Li2Be2SiS (P4mm)

Li2Be2SiS was built from Li2Be2CTe (P4mm; itself made from LiBeAs by substitution) by replacing Te by S, then replacing C by Si.

Structure relaxed by PBE in the program Quantum ESPRESSO. Also run on that structure: the hybrid HSE06@PBE (GPAW).

Computing times, on virtual CPUs of a shared server
Method | k-points | One run
PBE (Quantum ESPRESSO) | 8×8×5 | 64 s on 1 CPU
HSE06@PBE (GPAW) | 4×4×3 | not given
One run is the wall time to compute the 6-atom cell from scratch, at fixed geometry with those k-points, plus any analysis of its bands, orbitals and charges, which differs between methods.

The formation energy's elemental references include the S8 molecule.

Property | PBE | HSE06@PBE
Band gap (eV) | 0.57 | 1.06
Formation energy (eV/atom) | −0.389 | n/a
Volume per atom (Å³) | 13.62 | n/a
Harmonic-mean hole mass (m_e) | 0.55 | n/a
Highest TO phonon at Γ (cm⁻¹) | 570 | n/a

In PBE the gap is indirect; the valence edge is mainly Be p and Si p; the conduction edge is mainly Be p and S s.

At 0 K, PBE finds it unstable, with imaginary vibration at the zone centre (down to 43i cm⁻¹).

data_Li2Be2SiS
_symmetry_space_group_name_H-M 'P4mm'
_symmetry_Int_Tables_number 99
_cell_length_a 3.664
_cell_length_b 3.664
_cell_length_c 6.089
_cell_angle_alpha 90
_cell_angle_beta 90
_cell_angle_gamma 90
loop_
_atom_site_label
_atom_site_fract_x
_atom_site_fract_y
_atom_site_fract_z
Li1 0.5 0.5 0.3444
Li2 0 0 0.6518
Be1 0 0.5 0.0098
Si1 0 0 0.216
S1 0.5 0.5 0.7684